Relaxed structures: KHS

In KHS, one K atom in 12 was replaced by Na, Rb or Sr. All runs used one cell of 36 atoms, in which the atoms and the lattice relaxed.

KHS (R3m), relaxed in PBEsol:
{"group": "R3m", "cell": {"a": 4.918, "c": 9.594}, "sites": [["H", "3a", 0, 0, 0.6358], ["K", "3a", 0, 0, 0.9982], ["S", "3a", 0, 0, 0.494]]}

KHS (R3m), relaxed in r2SCAN:
{"group": "R3m", "cell": {"a": 4.954, "c": 9.79}, "sites": [["H", "3a", 0, 0, 0.6333], ["K", "3a", 0, 0, 0.9988], ["S", "3a", 0, 0, 0.4959]]}

Na substituting for K in KHS (R3m), 1 in 12, relaxed in PBEsol:
{"group": "P3m1", "cell": {"a": 9.765, "c": 9.532}, "sites": [["H", "1a", 0, 0, 0.3651], ["H", "1b", "1/3", "2/3", 0.6925], ["H", "1c", "2/3", "1/3", 0.0339], ["H", "3d", 0.1576, 0.3153, 0.0229], ["H", "3d", 0.3198, 0.1599, 0.7058], ["H", "3d", 0.5056, 0.0112, 0.3637], ["K", "1b", "1/3", "2/3", 0.3299], ["K", "1c", "2/3", "1/3", 0.6721], ["K", "3d", 0.0021, 0.5011, 0.003], ["K", "3d", 0.1665, 0.3331, 0.6696], ["K", "3d", 0.3293, 0.1646, 0.3334], ["Na", "1a", 0, 0, 0.9955], ["S", "1a", 0, 0, 0.5079], ["S", "1b", "1/3", "2/3", 0.8352], ["S", "1c", "2/3", "1/3", 0.1765], ["S", "3d", 0.0009, 0.5004, 0.506], ["S", "3d", 0.1615, 0.3231, 0.1655], ["S", "3d", 0.321, 0.1605, 0.8485]]}

Na substituting for K in KHS (R3m), 1 in 12, relaxed in r2SCAN:
{"group": "P3m1", "cell": {"a": 9.832, "c": 9.727}, "sites": [["H", "1a", 0, 0, 0.6329], ["H", "1b", "1/3", "2/3", 0.3032], ["H", "1c", "2/3", "1/3", 0.9648], ["H", "3d", 0.1594, 0.3188, 0.9746], ["H", "3d", 0.3208, 0.1604, 0.2923], ["H", "3d", 0.5042, 0.0083, 0.6337], ["K", "1b", "1/3", "2/3", 0.6708], ["K", "1c", "2/3", "1/3", 0.3278], ["K", "3d", 0.0014, 0.5007, 0.9974], ["K", "3d", 0.1665, 0.333, 0.3308], ["K", "3d", 0.3301, 0.165, 0.6672], ["Na", "1a", 0, 0, 0.0042], ["S", "1a", 0, 0, 0.4946], ["S", "1b", "1/3", "2/3", 0.1649], ["S", "1c", "2/3", "1/3", 0.8266], ["S", "3d", 0.0008, 0.5004, 0.4957], ["S", "3d", 0.1612, 0.3223, 0.8364], ["S", "3d", 0.3216, 0.1608, 0.154]]}

Rb substituting for K in KHS (R3m), 1 in 12, relaxed in PBEsol:
{"group": "P3m1", "cell": {"a": 9.878, "c": 9.628}, "sites": [["H", "1a", 0, 0, 0.636], ["H", "1b", "1/3", "2/3", 0.2999], ["H", "1c", "2/3", "1/3", 0.9707], ["H", "3d", 0.0047, 0.5023, 0.6352], ["H", "3d", 0.1714, 0.3428, 0.9644], ["H", "3d", 0.339, 0.1695, 0.3064], ["K", "1b", "1/3", "2/3", 0.6613], ["K", "1c", "2/3", "1/3", 0.3343], ["K", "3d", 0.1668, 0.3335, 0.3325], ["K", "3d", 0.335, 0.1675, 0.6645], ["K", "3d", 0.5005, 0.001, 0.999], ["Rb", "1a", 0, 0, 0.9974], ["S", "1a", 0, 0, 0.4948], ["S", "1b", "1/3", "2/3", 0.1586], ["S", "1c", "2/3", "1/3", 0.8294], ["S", "3d", 0.1696, 0.3392, 0.8232], ["S", "3d", 0.3386, 0.1693, 0.1652], ["S", "3d", 0.5003, 0.0007, 0.494]]}

Rb substituting for K in KHS (R3m), 1 in 12, relaxed in r2SCAN:
{"group": "P3m1", "cell": {"a": 9.953, "c": 9.825}, "sites": [["H", "1a", 0, 0, 0.3665], ["H", "1b", "1/3", "2/3", 0.7017], ["H", "1c", "2/3", "1/3", 0.0321], ["H", "3d", 0.0039, 0.502, 0.3672], ["H", "3d", 0.1709, 0.3417, 0.038], ["H", "3d", 0.3389, 0.1694, 0.6961], ["K", "1b", "1/3", "2/3", 0.3383], ["K", "1c", "2/3", "1/3", 0.6651], ["K", "3d", 0.1668, 0.3336, 0.6669], ["K", "3d", 0.3348, 0.1674, 0.3351], ["K", "3d", 0.5003, 0.0007, 0.0004], ["Rb", "1a", 0, 0, 0.0021], ["S", "1a", 0, 0, 0.5034], ["S", "1b", "1/3", "2/3", 0.8386], ["S", "1c", "2/3", "1/3", 0.1691], ["S", "3d", 0.1698, 0.3397, 0.1749], ["S", "3d", 0.3387, 0.1694, 0.833], ["S", "3d", 0.5003, 0.0006, 0.504]]}

Sr substituting for K in KHS (R3m), 1 in 12, relaxed in PBEsol:
{"group": "P3m1", "cell": {"a": 9.776, "c": 9.588}, "sites": [["H", "1a", 0, 0, 0.6306], ["H", "1b", "1/3", "2/3", 0.2868], ["H", "1c", "2/3", "1/3", 0.9606], ["H", "3d", 0.2038, 0.4076, 0.9652], ["H", "3d", 0.3136, 0.1568, 0.3009], ["H", "3d", 0.5054, 0.0108, 0.6366], ["K", "1b", "1/3", "2/3", 0.6673], ["K", "1c", "2/3", "1/3", 0.3366], ["K", "3d", 0.1692, 0.3384, 0.3335], ["K", "3d", 0.3253, 0.1627, 0.6616], ["K", "3d", 0.5073, 0.0147, 0.0002], ["S", "1a", 0, 0, 0.482], ["S", "1b", "1/3", "2/3", 0.1432], ["S", "1c", "2/3", "1/3", 0.8179], ["S", "3d", 0, 0.5, 0.495], ["S", "3d", 0.1562, 0.3123, 0.849], ["S", "3d", 0.3244, 0.1622, 0.1591], ["Sr", "1a", 0, 0, 0.0079]]}
